Crystal record: Ru3Sn2 (R-3m)

This crystal was modelled from Fe3Sn2 (R-3m) by replacing Fe by Ru.

VASP relaxed the cell in PBEsol, with PBE PAW potentials (Ru_pv, Sn_d), a 450 eV cutoff, Gaussian smearing of 0.1 eV. That geometry also served for SCAN (VASP). A copy was also relaxed with the machine-learned potential PET-OMat-S.

Computing times, on virtual CPUs of a shared server
Method | k-points | One run
PBEsol (VASP) | 7×7×7 | 2.8 min on 6 CPUs
SCAN (VASP) | 7×7×7 | 7.2 min on 12 CPUs
PET-OMat-S | n/a | under 1 s on 1 CPU
One run is the wall time to compute the 10-atom cell from scratch, at fixed geometry with those k-points, plus any analysis of its bands, orbitals and charges, which differs between methods.

The density of states is a broadened average over interpolated bands, and can be 20% or more from the value at the Fermi level itself. The spins were started parallel, and another order may lie lower.

Property | Method and value
Formation energy (eV/atom) | PBEsol gives 0.058, PET-OMat-S gives 0.088
Spin moment per atom (μB) | PBEsol gives 0.19, SCAN gives 0.34
Volume per atom (Å³) | PBEsol gives 17.36, PET-OMat-S gives 17.96
Bulk modulus (GPa) | PET-OMat-S gives 152
Density of states at E_F (states/eV per atom) | PBEsol gives 1.24, SCAN gives 0.74

It has no band gap in PBEsol, and the states at the Fermi level are mainly Ru d.

At 0 K, PET-OMat-S finds no imaginary vibration in a supercell of 80 atoms. In PBEsol it is unstable against its elements.

The crystal is trigonal (R-3m). Its primitive cell in fractional coordinates:
a, b, c = 5.547, 5.547, 7.258 Å; α, β, γ = 90°, 112.47°, 120°
Ru 0.7251 0.6137 0.3389
Ru 0.7251 0.1114 0.3389
Ru 0.2275 0.6137 0.3389
Ru 0.7725 0.3863 0.6611
Ru 0.2749 0.3863 0.6611
Ru 0.2749 0.8886 0.6611
Sn 0.2051 0.1026 0.3077
Sn 0.7949 0.8974 0.6923
Sn 0.6708 0.3354 0.0063
Sn 0.3292 0.6646 0.9937